Monoclinic CaRu2SO5 from first principles

CaRu2SO5 was derived from CaRu2O6 (P-31m) by replacing 16.7% of the O by S in an ordered pattern.

Method
The geometry is from PBEsol (VASP, 520 eV cutoff) under symmetry constraints. Values from the machine-learned potential SevenNet-0 follow a separate relaxation.

Computing times, on virtual CPUs of a shared AMD EPYC server
Method | k-points | One run
PBEsol (VASP) | 7×7×7 | 3.7 min on 2 CPUs
r2SCAN (VASP) | 7×7×7 | 4.1 min on 4 CPUs
HSE06 (VASP) | 4×4×4 | 35 min on 16 CPUs
SevenNet-0 | n/a | under 1 s on 1 CPU
One run is the wall time to compute the 9-atom cell from scratch, at fixed geometry with those k-points, plus any analysis of its bands, orbitals and charges, which differs between methods.

The formation energy's elemental references include the S8 molecule.

Structure
data_CaRu2SO5
_symmetry_space_group_name_H-M 'Cm'
_symmetry_Int_Tables_number 8
_cell_length_a 5.332
_cell_length_b 9.236
_cell_length_c 4.944
_cell_angle_alpha 90
_cell_angle_beta 98.44
_cell_angle_gamma 90
loop_
_atom_site_label
_atom_site_fract_x
_atom_site_fract_y
_atom_site_fract_z
S1 0.3844 0 0.7708
O1 0.6007 0 0.2992
O2 0.3479 0.3138 0.6894
O3 0.1826 0.1933 0.2691
Ca1 0.9357 0 0.032
Ru1 0.009 0.3285 0.4905

Ca has 5 O at 2.37 to 2.42 Å; Ru has 5 O at 1.92 to 1.98 and 1 S at 2.27 Å.

Stability
At 0 K, SevenNet-0 finds no imaginary vibration in a supercell of 72 atoms.

Properties
Method | Formation energy (eV/atom) | Volume per atom (Å³) | Bulk modulus (GPa)
PBEsol | −1.323 | 13.38 | n/a
SevenNet-0 | −1.253 | 13.87 | 80

It has no band gap in PBEsol.